Crystal record: CsSmO2 (R-3m)

This crystal was modelled from RbSmO2 (R-3m) by replacing Rb by Cs.

Structure relaxed by PBEsol in the program VASP. Also run on that structure: r2SCAN (VASP) and BEEF-vdW (VASP). Relaxed separately: the machine-learned potential MACE-MPA-0.

Computing times, on virtual CPUs of a shared Intel Xeon server
Method | k-points | One run
PBEsol (VASP) | 13×13×13 | 2.7 min on 16 CPUs
BEEF-vdW (VASP) | 13×13×13 | 6.3 min on 6 CPUs
r2SCAN (VASP) | 13×13×13 | 17 min on 16 CPUs
HSE06 (VASP) | 7×7×7 | 73 min on 16 CPUs
MACE-MPA-0 | n/a | under 1 s on 1 CPU
One run is the wall time to compute the 4-atom cell from scratch, at fixed geometry with those k-points, plus any analysis of its bands, orbitals and charges, which differs between methods.

PBEsol: Without U the 4f levels lie too near the Fermi level. r2SCAN: Without U the 4f levels lie too near the Fermi level. BEEF-vdW: Without U the 4f levels lie too near the Fermi level. The Fermi velocity is from interpolated bands, which at times puts it 10 to 20% too low. BEEF-vdW is a GGA with nonlocal correlation for dispersion forces, fitted with surface chemistry in mind. The density of states is a broadened average over interpolated bands, and can be 20% or more from the value at the Fermi level itself. The spins were started parallel, and another order may lie lower.

The crystal is trigonal (R-3m). Its primitive cell in POSCAR format:
CsSmO2
1.0
0 -3.1124 -1.797
0 3.1124 -1.797
6.7538 1.0375 1.797
O Cs Sm
2 1 1
Direct
0.4445 0.2222 0.6667
0.5555 0.7778 0.3333
0 0 0
0 0.5 0.5

Formation energy (eV/atom): PBEsol gives −2.486, MACE-MPA-0 gives −2.688
Spin moment per atom (μB): PBEsol gives 1.25, r2SCAN gives 1.25, BEEF-vdW gives 1.25
Volume per atom (Å³): PBEsol gives 18.89, MACE-MPA-0 gives 20.13
Bulk modulus (GPa): MACE-MPA-0 gives 68
Density of states at E_F (states/eV per atom): PBEsol gives 1.63, r2SCAN gives 1.32, BEEF-vdW gives 1.17
Mean Fermi velocity (10⁵ m/s): PBEsol gives 0.5, r2SCAN gives 0.3, BEEF-vdW gives 0.6

It has no band gap in PBEsol, and the states at the Fermi level are mainly Sm f.

At 0 K, MACE-MPA-0 finds no imaginary vibration in a supercell of 16 atoms.